Relaxed structures: Y3CuAl5

Films of Y3CuAl5 with (10-10) faces were cut to different thicknesses. Each has the bulk's composition, and bare surfaces. Indices refer to the conventional cell of the ordered crystal (P-62m). The in-plane lattice was held at the bulk's, and all atoms relaxed.

Y3CuAl5 (P-62m), relaxed in PBEsol:
{"group": "P-62m", "cell": {"a": 6.952, "c": 4.262}, "sites": [["Al", "2d", "1/3", "2/3", 0.5], ["Al", "3g", 0, 0.2344, 0.5], ["Cu", "1a", 0, 0, 0], ["Y", "3f", 0, 0.5914, 0]]}

Y3CuAl5 (P-62m), relaxed in r2SCAN+D3(BJ)-ATM:
{"group": "P-62m", "cell": {"a": 6.959, "c": 4.298}, "sites": [["Al", "2d", "1/3", "2/3", 0.5], ["Al", "3g", 0, 0.234, 0.5], ["Cu", "1a", 0, 0, 0], ["Y", "3f", 0, 0.5907, 0]]}

The (10-10) surface of Y3CuAl5 (P-62m), 6.0 Å film, relaxed in r2SCAN:
9
Lattice="4.3149 0 0 0 6.9868 0 0 0 17.9201" pbc="T T F"
Y 0 4.834 6.547
Al 2.157 0.029 6.777
Al 2.157 2.698 7.605
Y 0 0.661 8.96
Cu 0 3.504 8.96
Al 2.157 5.165 8.96
Al 2.157 2.698 10.315
Al 2.157 0.029 11.143
Y 0 4.834 11.373

The (10-10) surface of Y3CuAl5 (P-62m), 6.0 Å film, relaxed in PBEsol:
9
Lattice="4.2616 0 0 0 6.952 0 0 0 17.9201" pbc="T T F"
Y 0 4.804 6.577
Al 2.131 0.031 6.795
Al 2.131 2.685 7.6
Y 0 0.662 8.96
Cu 0 3.483 8.96
Al 2.131 5.148 8.96
Al 2.131 2.685 10.32
Al 2.131 0.031 11.125
Y 0 4.804 11.343

The (10-10) surface of Y3CuAl5 (P-62m), 6.0 Å film, relaxed in r2SCAN+D3(BJ)-ATM:
9
Lattice="4.2978 0 0 0 6.9587 0 0 0 17.9201" pbc="T T F"
Y 0 4.811 6.54
Al 2.149 0.03 6.776
Al 2.149 2.687 7.607
Y 0 0.655 8.96
Cu 0 3.496 8.96
Al 2.149 5.149 8.96
Al 2.149 2.687 10.313
Al 2.149 0.03 11.144
Y 0 4.811 11.38

The (10-10) surface of Y3CuAl5 (P-62m), 12.0 Å film, relaxed in r2SCAN:
18
Lattice="4.3149 0 0 0 6.9868 0 0 0 23.9406" pbc="T T F"
Y 0 4.79 6.558
Al 2.157 6.957 6.755
Al 2.157 2.696 7.622
Y 0 0.648 8.854
Al 2.157 5.163 8.926
Cu 0 3.492 9.028
Al 2.157 2.7 10.39
Al 2.157 0.031 10.936
Y 0 4.964 11.448
Y 0 1.471 12.493
Al 2.157 3.524 13.005
Al 2.157 6.193 13.55
Cu 0 6.985 14.912
Al 2.157 1.67 15.015
Y 0 4.141 15.087
Al 2.157 6.189 16.318
Al 2.157 3.464 17.186
Y 0 1.296 17.383

The (10-10) surface of Y3CuAl5 (P-62m), 12.0 Å film, relaxed in PBEsol:
18
Lattice="4.2616 0 0 0 6.952 0 0 0 23.9406" pbc="T T F"
Y 0 4.759 6.606
Al 2.131 6.927 6.777
Al 2.131 2.678 7.634
Y 0 0.647 8.871
Al 2.131 5.14 8.945
Cu 0 3.472 9.053
Al 2.131 2.686 10.403
Al 2.131 0.034 10.94
Y 0 4.943 11.448
Y 0 1.467 12.492
Al 2.131 3.51 13.001
Al 2.131 6.162 13.537
Cu 0 6.948 14.887
Al 2.131 1.664 14.996
Y 0 4.123 15.07
Al 2.131 6.154 16.307
Al 2.131 3.451 17.163
Y 0 1.283 17.335

The (10-10) surface of Y3CuAl5 (P-62m), 12.0 Å film, relaxed in r2SCAN+D3(BJ)-ATM:
18
Lattice="4.2978 0 0 0 6.9587 0 0 0 23.9406" pbc="T T F"
Y 0 4.763 6.563
Al 2.149 6.932 6.763
Al 2.149 2.683 7.633
Y 0 0.643 8.863
Al 2.149 5.142 8.934
Cu 0 3.48 9.04
Al 2.149 2.692 10.396
Al 2.149 0.032 10.937
Y 0 4.947 11.453
Y 0 1.468 12.487
Al 2.149 3.511 13.003
Al 2.149 6.171 13.544
Cu 0 0.001 14.901
Al 2.149 1.663 15.006
Y 0 4.122 15.077
Al 2.149 6.162 16.307
Al 2.149 3.453 17.177
Y 0 1.284 17.378

The (10-10) surface of Y3CuAl5 (P-62m), 18.1 Å film, relaxed in r2SCAN:
27
Lattice="4.3149 0 0 0 6.9868 0 0 0 29.9611" pbc="T T F"
Y 0 4.777 6.544
Al 2.157 6.952 6.737
Al 2.157 2.682 7.596
Y 0 0.638 8.838
Al 2.157 5.153 8.911
Cu 0 3.476 9.008
Al 2.157 2.684 10.364
Al 2.157 0.017 10.924
Y 0 4.952 11.409
Y 0 1.453 12.473
Al 2.157 3.511 12.968
Al 2.157 6.203 13.557
Cu 0 0.035 14.981
Al 2.157 1.654 14.981
Y 0 4.144 14.981
Al 2.157 6.203 16.404
Al 2.157 3.511 16.993
Y 0 1.453 17.488
Y 0 4.952 18.552
Al 2.157 0.017 19.037
Al 2.157 2.684 19.597
Cu 0 3.476 20.954
Al 2.157 5.153 21.05
Y 0 0.638 21.123
Al 2.157 2.682 22.365
Al 2.157 6.952 23.224
Y 0 4.777 23.417

The (10-10) surface of Y3CuAl5 (P-62m), 18.1 Å film, relaxed in PBEsol:
27
Lattice="4.2616 0 0 0 6.952 0 0 0 29.9611" pbc="T T F"
Y 0 4.743 6.605
Al 2.131 6.919 6.774
Al 2.131 2.663 7.623
Y 0 0.635 8.871
Al 2.131 5.127 8.946
Cu 0 3.456 9.046
Al 2.131 2.669 10.392
Al 2.131 0.02 10.943
Y 0 4.93 11.423
Y 0 1.445 12.489
Al 2.131 3.497 12.979
Al 2.131 6.173 13.562
Cu 0 0.037 14.981
Al 2.131 1.653 14.981
Y 0 4.132 14.981
Al 2.131 6.173 16.399
Al 2.131 3.497 16.982
Y 0 1.445 17.472
Y 0 4.93 18.538
Al 2.131 0.02 19.018
Al 2.131 2.669 19.569
Cu 0 3.456 20.915
Al 2.131 5.127 21.015
Y 0 0.635 21.09
Al 2.131 2.663 22.338
Al 2.131 6.919 23.187
Y 0 4.743 23.357

The (10-10) surface of Y3CuAl5 (P-62m), 18.1 Å film, relaxed in r2SCAN+D3(BJ)-ATM:
27
Lattice="4.2978 0 0 0 6.9587 0 0 0 29.9611" pbc="T T F"
Y 0 4.751 6.562
Al 2.149 6.926 6.758
Al 2.149 2.669 7.62
Y 0 0.633 8.86
Al 2.149 5.131 8.932
Cu 0 3.464 9.031
Al 2.149 2.675 10.381
Al 2.149 0.017 10.938
Y 0 4.935 11.426
Y 0 1.448 12.482
Al 2.149 3.498 12.977
Al 2.149 6.178 13.562
Cu 0 0.035 14.981
Al 2.149 1.649 14.981
Y 0 4.127 14.981
Al 2.149 6.178 16.399
Al 2.149 3.498 16.984
Y 0 1.448 17.479
Y 0 4.935 18.535
Al 2.149 0.017 19.023
Al 2.149 2.675 19.58
Cu 0 3.464 20.93
Al 2.149 5.131 21.029
Y 0 0.633 21.101
Al 2.149 2.669 22.342
Al 2.149 6.926 23.203
Y 0 4.751 23.399
